Relaxed structures: MgCdZnO3

One point defect at a time was put into MgCdZnO3: Cd-on-Zn antisite; Cd vacancy. The perfect cell has 24 atoms. Its lattice was held, and the atoms relaxed.

A neutral Cd-on-Zn antisite in MgCdZnO3 (P3m1), 24-atom cell, relaxed in PBEsol (VASP):
{"group": "P3m1", "cell": {"a": 6.198, "c": 7.704}, "sites": [["Cd", "1a", 0, 0, 0.0099], ["Cd", "1b", "1/3", "2/3", 0.6578], ["Cd", "3d", 0.3349, 0.1674, 0.6645], ["Mg", "1c", "2/3", "1/3", 0.3257], ["Mg", "3d", 0.1673, 0.3346, 0.3251], ["O", "1a", 0, 0, 0.4707], ["O", "1b", "1/3", "2/3", 0.1714], ["O", "1c", "2/3", "1/3", 0.8608], ["O", "3d", 0.1747, 0.3494, 0.8503], ["O", "3d", 0.3458, 0.1729, 0.1782], ["O", "3d", 0.5005, 0.0009, 0.471], ["Zn", "3d", 0.5, 0, 0.0123]]}

A neutral Cd vacancy in MgCdZnO3 (P3m1), 24-atom cell, spin-polarized, relaxed in PBEsol (VASP):
{"group": "P3m1", "cell": {"a": 6.198, "c": 7.704}, "sites": [["Cd", "3d", 0.0025, 0.5012, 0.6618], ["Mg", "1b", "1/3", "2/3", 0.3209], ["Mg", "3d", 0.3246, 0.1623, 0.3337], ["O", "1a", 0, 0, 0.1688], ["O", "1b", "1/3", "2/3", 0.8608], ["O", "1c", "2/3", "1/3", 0.4709], ["O", "3d", 0.173, 0.346, 0.4649], ["O", "3d", 0.3488, 0.1744, 0.8674], ["O", "3d", 0.5016, 0.0031, 0.1675], ["Zn", "1c", "2/3", "1/3", 0.0165], ["Zn", "3d", 0.1629, 0.3259, 0.0037]]}
